Relaxed structures: ZnWO4

Biaxial strain was applied to ZnWO4 in the (001) plane. Positive strain is tensile. The atoms and the rest of the lattice relaxed, so that the only stress is the imposed one.

ZnWO4 (P2/c), -0.5% biaxial strain in the (001) plane, relaxed in PBE (VASP):
{"group": "P2/c", "cell": {"a": 4.715, "b": 5.79, "c": 4.998, "beta": 90.76}, "sites": [["O", "4g", 0.2158, 0.1064, 0.4362], ["O", "4g", 0.2565, 0.3741, 0.9013], ["W", "2e", 0, 0.1793, 0.75], ["Zn", "2f", 0.5, 0.322, 0.25]]}

ZnWO4 (P2/c), +0.5% biaxial strain in the (001) plane, relaxed in PBE (VASP):
{"group": "P2/c", "cell": {"a": 4.762, "b": 5.848, "c": 4.959, "beta": 91.03}, "sites": [["O", "4g", 0.2144, 0.1054, 0.4366], ["O", "4g", 0.2555, 0.3721, 0.9036], ["W", "2e", 0, 0.18, 0.75], ["Zn", "2f", 0.5, 0.3177, 0.25]]}

ZnWO4 (P2/c), +1% biaxial strain in the (001) plane, relaxed in PBE (VASP):
{"group": "P2/c", "cell": {"a": 4.786, "b": 5.877, "c": 4.94, "beta": 91.22}, "sites": [["O", "4g", 0.2138, 0.1049, 0.4371], ["O", "4g", 0.255, 0.3709, 0.9052], ["W", "2e", 0, 0.1803, 0.75], ["Zn", "2f", 0.5, 0.3149, 0.25]]}

ZnWO4 (P2/c), +1% biaxial strain in the (001) plane, other dimensions held, relaxed in PBE (VASP):
{"group": "P2/c", "cell": {"a": 4.786, "b": 5.877, "c": 4.978, "beta": 90.89}, "sites": [["O", "4g", 0.2133, 0.1056, 0.4367], ["O", "4g", 0.2549, 0.3703, 0.9032], ["W", "2e", 0, 0.1798, 0.75], ["Zn", "2f", 0.5, 0.3163, 0.25]]}
